Relaxed structures: VCoB2

Hydrostatic pressure was applied to VCoB2. The atoms and the lattice relaxed at each pressure.

VCoB2 (I-4m2), at 2.5 GPa, relaxed in PBEsol:
{"group": "I-4m2", "cell": {"a": 2.947, "c": 15.038}, "sites": [["B", "4e", 0, 0, 0.3324], ["B", "4f", 0, 0.5, 0.0999], ["Co", "4e", 0, 0, 0.1971], ["V", "4f", 0, 0.5, 0.5541]]}

VCoB2 (I-4m2), at 5 GPa, relaxed in PBEsol:
{"group": "I-4m2", "cell": {"a": 2.939, "c": 15.003}, "sites": [["B", "4e", 0, 0, 0.3323], ["B", "4f", 0, 0.5, 0.0998], ["Co", "4e", 0, 0, 0.1971], ["V", "4f", 0, 0.5, 0.554]]}

VCoB2 (I-4m2), at 7.5 GPa, relaxed in PBEsol:
{"group": "I-4m2", "cell": {"a": 2.931, "c": 14.969}, "sites": [["B", "4e", 0, 0, 0.3323], ["B", "4f", 0, 0.5, 0.0997], ["Co", "4e", 0, 0, 0.1971], ["V", "4f", 0, 0.5, 0.554]]}
